Relaxed structures: Cd2Hg2SeTe3

One point defect at a time was put into Cd2Hg2SeTe3: Te-on-Cd antisite (next to 2 Se and 2 Te); Se-on-Hg antisite. The perfect cell has 32 atoms. Its lattice was held, and the atoms relaxed.

Cd2Hg2SeTe3 (Amm2), relaxed in r2SCAN:
{"group": "Amm2", "cell": {"a": 4.579, "b": 9.148, "c": 12.902}, "sites": [["Cd", "2a", 0, 0, 0.0111], ["Cd", "2a", 0, 0, 0.4978], ["Hg", "4e", 0.5, 0.2422, 0.2463], ["Se", "2b", 0.5, 0, 0.1239], ["Te", "2b", 0.5, 0, 0.6238], ["Te", "4d", 0, 0.2471, 0.8754]]}

Cd2Hg2SeTe3 (Amm2), relaxed in PBEsol:
{"group": "Amm2", "cell": {"a": 4.531, "b": 9.065, "c": 12.791}, "sites": [["Cd", "2a", 0, 0, 0.0108], ["Cd", "2a", 0, 0, 0.4978], ["Hg", "4e", 0.5, 0.2419, 0.2461], ["Se", "2b", 0.5, 0, 0.1241], ["Te", "2b", 0.5, 0, 0.6241], ["Te", "4d", 0, 0.2471, 0.8756]]}

A neutral Te-on-Cd antisite (next to 2 Se and 2 Te) in Cd2Hg2SeTe3 (Amm2), 32-atom cell, spin-polarized, relaxed in r2SCAN:
{"group": "Imm2", "cell": {"a": 9.148, "b": 18.317, "c": 12.902}, "sites": [["Cd", "2a", 0, 0, 0.5082], ["Cd", "2b", 0, 0.5, 0.5158], ["Cd", "2b", 0, 0.5, 0.9961], ["Cd", "4d", 0, 0.2498, 0.5043], ["Cd", "4d", 0, 0.2585, 0.9955], ["Hg", "8e", 0.2434, 0.3801, 0.7573], ["Hg", "8e", 0.2465, 0.3707, 0.2516], ["Se", "4d", 0, 0.1453, 0.8642], ["Se", "4d", 0, 0.3792, 0.8782], ["Te", "2a", 0, 0, 0.9206], ["Te", "4c", 0.2355, 0, 0.1228], ["Te", "4c", 0.2475, 0.5, 0.1311], ["Te", "4d", 0, 0.1244, 0.381], ["Te", "4d", 0, 0.3767, 0.3824], ["Te", "8e", 0.2468, 0.246, 0.1262]]}

A neutral Te-on-Cd antisite (next to 2 Se and 2 Te) in Cd2Hg2SeTe3 (Amm2), 32-atom cell, spin-polarized, relaxed in PBEsol:
{"group": "Imm2", "cell": {"a": 9.065, "b": 18.123, "c": 12.791}, "sites": [["Cd", "2a", 0, 0, 0.4918], ["Cd", "2b", 0, 0.5, 0.0033], ["Cd", "2b", 0, 0.5, 0.4835], ["Cd", "4d", 0, 0.2496, 0.496], ["Cd", "4d", 0, 0.2604, 0.0038], ["Hg", "8e", 0.244, 0.3797, 0.2439], ["Hg", "8e", 0.2484, 0.3713, 0.7466], ["Se", "4d", 0, 0.1461, 0.1346], ["Se", "4d", 0, 0.38, 0.1237], ["Te", "2a", 0, 0, 0.079], ["Te", "4c", 0.2324, 0, 0.8793], ["Te", "4c", 0.2479, 0.5, 0.8686], ["Te", "4d", 0, 0.1241, 0.6196], ["Te", "4d", 0, 0.3769, 0.6173], ["Te", "8e", 0.2471, 0.2469, 0.8737]]}

A neutral Se-on-Hg antisite in Cd2Hg2SeTe3 (Amm2), 32-atom cell, relaxed in r2SCAN:
32
Lattice="0 -9.1482 0 9.1587 -4.5741 6.4511 -9.1587 4.5741 6.4511" pbc="T T T"
Cd 0.1 -0.112 0.093
Se -2.208 -0.036 1.579
Hg 2.29 -2.03 2.855
Hg -2.317 -6.958 3.057
Hg -2.23 -2.182 3.257
Se 2.29 -6.142 3.832
Te -4.584 -2.407 4.786
Te 0.112 -2.375 4.778
Te 4.468 -2.375 4.778
Te -4.545 2.19 4.833
Te -0.121 -6.822 4.96
Te 4.7 -6.822 4.96
Cd 4.545 -9.265 6.404
Cd -4.526 -0.15 6.41
Cd 0.035 -0.116 6.404
Cd -4.679 -4.686 6.544
Cd -0.054 -4.539 6.651
Cd 4.633 -4.539 6.651
Te 6.841 -9.134 8.043
Se -2.372 -4.61 8.03
Se 2.29 -4.547 8.024
Se -6.869 -4.399 7.972
Te -6.869 0.035 8.026
Te -2.262 0.015 8.043
Te 2.29 -9.168 8.068
Hg -2.263 -2.383 9.508
Hg 2.29 -6.735 9.571
Hg -2.349 -6.756 9.708
Hg 2.29 -2.365 9.675
Te 0.004 -6.981 11.237
Te -0.034 -2.384 11.285
Cd -0.053 -4.724 12.861

A neutral Se-on-Hg antisite in Cd2Hg2SeTe3 (Amm2), 32-atom cell, relaxed in PBEsol:
32
Lattice="0 -9.0647 0 9.0613 -4.5324 6.3957 -9.0613 4.5324 6.3957" pbc="T T T"
Cd 0.111 -0.105 0.098
Se -2.18 -0.029 1.568
Hg 2.265 -1.996 2.848
Hg -2.283 -6.895 3.053
Hg -2.21 -2.172 3.195
Se 2.265 -6.083 3.786
Te -4.527 -2.391 4.745
Te 0.109 -2.366 4.725
Te 4.421 -2.366 4.725
Te -4.501 2.179 4.798
Te -0.12 -6.763 4.931
Te 4.651 -6.763 4.931
Cd 4.495 -9.195 6.34
Cd -4.483 -0.146 6.347
Cd 0.035 -0.13 6.34
Cd -4.641 -4.638 6.493
Cd -0.053 -4.493 6.596
Cd 4.584 -4.493 6.596
Se -6.796 -4.32 7.935
Te -6.796 0.054 7.95
Te 2.265 -9.085 7.996
Te 6.767 -9.058 7.969
Se -2.351 -4.561 7.964
Se 2.265 -4.512 7.963
Te -2.236 0.006 7.969
Hg -2.248 -2.363 9.449
Hg 2.265 -6.684 9.501
Hg -2.32 -6.704 9.591
Hg 2.265 -2.348 9.579
Te -0.004 -6.923 11.141
Te -0.03 -2.353 11.194
Cd -0.047 -4.679 12.743
